Relaxed structures: Ca3AuAl3Ge2

One point defect at a time was put into Ca3AuAl3Ge2: Al vacancy; Ge-on-Al antisite; Al-on-Ca antisite. The perfect cell has 27 atoms. Its lattice was held, and the atoms relaxed.

A neutral Al vacancy in Ca3AuAl3Ge2 (P31m), 27-atom cell, relaxed in r2SCAN:
26
Lattice="-6.9957 0 4.3797 3.4978 -6.0584 4.3797 3.4978 6.0584 4.3797" pbc="T T T"
Al -0.8 1.386 2.148
Al -0.92 -1.486 2.245
Al 1.747 0.054 2.245
Ca 1.518 -2.629 4.262
Ca -3.006 0.035 4.364
Au -0.001 0.002 4.354
Ca 1.473 2.62 4.364
Ge -0.013 -4.034 6.536
Ge 3.5 -2.005 6.536
Al -0.839 -1.408 6.505
Al 1.638 0.023 6.505
Ge -3.429 -1.878 6.588
Al -0.855 1.481 6.604
Ge 3.341 2.03 6.588
Ge -3.486 2.074 6.587
Ge -0.054 4.056 6.587
Ca -2.021 -3.464 8.721
Ca 1.52 -2.632 8.727
Au 0.075 -0.129 8.696
Ca 4.011 0.018 8.721
Ca -2.911 0.053 8.816
Ca 1.409 2.547 8.816
Au -3.419 5.922 8.843
Ca -1.959 3.394 8.909
Al -0.784 -1.397 10.96
Al 1.601 -0.02 10.96

A neutral Al vacancy in Ca3AuAl3Ge2 (P31m), 27-atom cell, relaxed in PBEsol:
26
Lattice="-6.9547 0 4.3463 3.4774 -6.023 4.3463 3.4774 6.023 4.3463" pbc="T T T"
Al -0.805 1.394 2.133
Al -0.904 -1.475 2.224
Al 1.73 0.045 2.224
Ca 1.511 -2.617 4.231
Ca -2.991 0.032 4.333
Au -0.002 0.003 4.323
Ca 1.467 2.606 4.333
Ge -0.009 -4.008 6.489
Ge 3.476 -1.996 6.489
Ge -3.411 -1.887 6.536
Al -0.832 -1.415 6.457
Al 1.641 0.013 6.457
Ge 3.34 2.01 6.536
Ge -3.468 2.062 6.537
Ge -0.052 4.034 6.537
Al -0.847 1.467 6.55
Au 0.068 -0.118 8.63
Ca -2.006 -3.443 8.663
Ca 1.509 -2.614 8.669
Ca -2.9 0.049 8.739
Ca 3.985 0.015 8.663
Ca 1.408 2.536 8.739
Ca -1.947 3.373 8.83
Au -3.404 5.896 8.774
Al -0.792 -1.375 10.878
Al 1.587 -0.001 10.878

A neutral Ge-on-Al antisite in Ca3AuAl3Ge2 (P31m), 27-atom cell, relaxed in r2SCAN:
27
Lattice="-6.9957 0 4.3797 3.4978 -6.0584 4.3797 3.4978 6.0584 4.3797" pbc="T T T"
Au 0.031 -0.055 0.054
Al -0.854 -1.43 2.212
Al 1.665 0.024 2.212
Al -0.828 1.434 2.204
Ca 1.485 -2.572 4.375
Ca -2.992 0.007 4.364
Au -0.004 0.006 4.371
Ca 1.49 2.595 4.364
Al -0.829 -1.436 6.548
Al 1.658 0 6.548
Al -0.822 1.424 6.543
Ge -0.01 -4.038 6.56
Ge -3.492 -1.953 6.575
Ge 3.502 -2.011 6.56
Ge -3.491 2.004 6.575
Ge 3.437 2.048 6.575
Ge 0.01 4.025 6.575
Ca -2.019 -3.479 8.746
Au 0.041 -0.071 8.71
Ca 4.022 0.009 8.746
Ca 1.502 -2.601 8.758
Ca -2.946 0.02 8.79
Ca 1.456 2.561 8.79
Ca -2.003 3.469 8.768
Al -0.801 -1.444 10.947
Al 1.651 -0.029 10.947
Ge -0.861 1.492 10.958

A neutral Ge-on-Al antisite in Ca3AuAl3Ge2 (P31m), 27-atom cell, relaxed in PBEsol:
27
Lattice="-6.9547 0 4.3463 3.4774 -6.023 4.3463 3.4774 6.023 4.3463" pbc="T T T"
Au 0.027 -0.046 0.047
Al -0.849 -1.427 2.194
Al 1.66 0.022 2.194
Al -0.827 1.433 2.185
Ca 1.478 -2.559 4.34
Ca -2.974 0.006 4.332
Au -0.003 0.005 4.34
Ca 1.482 2.579 4.332
Ge -0.008 -4.015 6.512
Ge 3.481 -2.001 6.512
Ge -3.471 -1.947 6.525
Al -0.826 -1.435 6.499
Al 1.656 -0.003 6.499
Al -0.821 1.422 6.498
Ge -3.471 1.994 6.523
Ge 3.422 2.032 6.525
Ge 0.009 4.003 6.523
Au 0.034 -0.06 8.65
Ca -2.004 -3.457 8.68
Ca 1.492 -2.585 8.692
Ca -2.935 0.018 8.72
Ca 3.996 0.007 8.68
Ca 1.452 2.55 8.72
Ca -1.991 3.448 8.701
Al -0.802 -1.441 10.864
Al 1.649 -0.025 10.864
Ge -0.854 1.48 10.873

A neutral Al-on-Ca antisite in Ca3AuAl3Ge2 (P31m), 27-atom cell, relaxed in r2SCAN:
27
Lattice="-6.9957 0 4.3797 3.4978 -6.0584 4.3797 3.4978 6.0584 4.3797" pbc="T T T"
Al -0.832 -1.441 2.233
Al 1.664 0 2.233
Al -0.809 1.402 2.195
Ca 1.485 -2.572 4.418
Ca -3.032 -0.021 4.408
Au -0.007 0.012 4.394
Ca 1.534 2.615 4.408
Ge 0 -4.057 6.557
Ge -3.554 -2.044 6.555
Ge 3.514 -2.029 6.557
Al -0.841 -1.425 6.558
Al 1.655 0.016 6.558
Al -0.856 1.482 6.635
Ge -3.461 2.074 6.602
Ge 3.547 2.056 6.555
Ge -0.066 4.035 6.602
Ca -2.027 -3.508 8.74
Ca 1.504 -2.606 8.72
Au 0.018 -0.032 8.735
Ca 4.051 0.001 8.74
Ca -2.963 0.056 8.75
Ca 1.433 2.594 8.75
Al -2.049 3.549 8.763
Au -3.383 5.86 8.78
Al -0.847 1.466 10.843
Al -0.822 -1.425 10.924
Al 1.645 -0.001 10.924

A neutral Al-on-Ca antisite in Ca3AuAl3Ge2 (P31m), 27-atom cell, relaxed in PBEsol:
27
Lattice="-6.9547 0 4.3463 3.4774 -6.023 4.3463 3.4774 6.023 4.3463" pbc="T T T"
Al -0.836 -1.434 2.219
Al 1.66 0.007 2.219
Al -0.811 1.405 2.171
Ca 1.474 -2.553 4.384
Ca -3.022 -0.022 4.374
Au -0.012 0.02 4.36
Ca 1.53 2.606 4.374
Ge -0.001 -4.031 6.506
Ge -3.535 -2.033 6.508
Ge 3.492 -2.015 6.506
Al -0.843 -1.427 6.506
Al 1.657 0.016 6.506
Ge 3.528 2.045 6.508
Ge -3.442 2.061 6.548
Ge -0.064 4.011 6.548
Al -0.847 1.468 6.573
Ca -2.013 -3.484 8.674
Ca 1.498 -2.594 8.652
Au 0.019 -0.032 8.668
Ca 4.024 0.001 8.674
Ca -2.944 0.058 8.682
Ca 1.421 2.578 8.682
Al -2.029 3.515 8.704
Au -3.37 5.836 8.709
Al -0.821 -1.425 10.837
Al 1.644 -0.001 10.837
Al -0.836 1.448 10.786
